Hexagonal Hf2TeSe from first principles

Hf2TeSe was modelled from ZrTe (Pnma) by making a 1 + 1 superlattice of Te and Se (010) planes, then rearranging the Se and Te atoms into a pattern of space group Pmn21, then replacing Zr by Hf.

How was it computed?
We optimised the atoms and lattice with plane-wave r2SCAN in VASP, keeping the symmetry. We then ran the hybrid HSE06 (VASP) on the result. For comparison we relaxed it with PBEsol (GPAW).

Computing times, on virtual CPUs of a shared Intel Xeon server
Method | k-points | One run
r2SCAN (VASP) | 13×13×5 | not given
r2SCAN (GPAW) | 13×13×5 | 2.3 min on 8 CPUs
PBEsol (GPAW) | 13×13×5 | 3.3 min on 2 CPUs
MS2 (GPAW) | 13×13×5 | 14 min on 2 CPUs
HSE06 (VASP) | 10×10×4 | not given
HSE03 (VASP) | 10×10×4 | not given
RPA@r2SCAN (VASP) | n/a | not given
One run is the wall time to compute the 4-atom cell from scratch, at fixed geometry with those k-points, plus any analysis of its bands, orbitals and charges, which differs between methods. HSE06 (VASP) takes its exact exchange from every second k-point along each axis. HSE03 (VASP) takes its exact exchange from every second k-point along each axis. The RPA's time for a cell covers about twenty starts of its program, on the primitive cell and several k-meshes, which count as one run.

A machine-learned potential finds that this structure, once disturbed, distorts and gains at least 47 meV per atom. The Fermi velocity is from interpolated bands, which at times puts it 10 to 20% too low. HSE06 tends to make a metal's bands too wide and its moments too large, so a GGA is often nearer to measurement. The density of states is a broadened average over interpolated bands, and can be 20% or more from the value at the Fermi level itself.

Where are the atoms?
The crystal is hexagonal (P-6m2). Its primitive cell in fractional coordinates:
a, b, c = 3.563, 3.563, 7.663 Å; α, β, γ = 90°, 90°, 120°
Hf 0 0.5 0.0116
Hf 0 0.5 0.48
Se 0.6667 0.8333 0.2458
Te 0.3333 0.1667 0.7458

What is known of its stability?
At 0 K, the machine-learned potential SevenNet-l3i5 finds it unstable, with imaginary vibration in a supercell of 16 atoms (down to 53i cm⁻¹). The RPA's numerical error is about 5 meV per atom in a crystal with a clear gap and 15 in one without, or at times three times that, so it doesn't resolve smaller differences. In RPA@r2SCAN (VASP), at the r2SCAN geometry, this crystal's formation energy from the elements is −0.894 eV/atom.

What does the calculation predict?
Property | r2SCAN | HSE06 | PBEsol
Formation energy (eV/atom) | −0.906 | n/a | −0.922
Volume per atom (Å³) | 21.06 | n/a | 20.54
Density of states at E_F (states/eV per atom) | 0.30 | 0.22 | 0.31
Mean Fermi velocity (10⁵ m/s) | 4.4 | 5.5 | 4.3

It has no band gap in r2SCAN, and the states at the Fermi level are mainly Hf d. It has none in HSE06 or HSE03 either.